Relaxed structures: Zn

Films of Zn with (0001) faces were cut to different thicknesses. Each has the bulk's composition, and bare surfaces. The in-plane lattice was held at the bulk's, and all atoms relaxed.

The (0001) surface of Zn (P63/mmc), 7.2 Å film, relaxed in PBEsol (VASP):
3
Lattice="2.612 0 0 -1.306 2.2621 0 0 0 17.7969" pbc="T T F"
Zn 1.306 0.754 6.541
Zn 0 1.508 8.898
Zn 1.306 0.754 11.256

The (0001) surface of Zn (P63/mmc), 12.0 Å film, relaxed in PBEsol (VASP):
5
Lattice="2.612 0 0 -1.306 2.2621 0 0 0 22.5939" pbc="T T F"
Zn 1.306 0.754 6.606
Zn 0 1.508 8.976
Zn 1.306 0.754 11.297
Zn 0 1.508 13.618
Zn 1.306 0.754 15.988

The (0001) surface of Zn (P63/mmc), 16.8 Å film, relaxed in PBEsol (VASP):
7
Lattice="2.612 0 0 -1.306 2.2621 0 0 0 27.3908" pbc="T T F"
Zn 1.306 0.754 6.548
Zn 0 1.508 8.967
Zn 1.306 0.754 11.322
Zn 0 1.508 13.695
Zn 1.306 0.754 16.068
Zn 0 1.508 18.424
Zn 1.306 0.754 20.843

The (0001) surface of Zn (P63/mmc), 21.6 Å film, relaxed in PBEsol (VASP):
9
Lattice="2.612 0 0 -1.306 2.2621 0 0 0 32.1877" pbc="T T F"
Zn 1.306 0.754 6.566
Zn 0 1.508 8.961
Zn 1.306 0.754 11.297
Zn 0 1.508 13.68
Zn 1.306 0.754 16.094
Zn 0 1.508 18.508
Zn 1.306 0.754 20.89
Zn 0 1.508 23.226
Zn 1.306 0.754 25.621
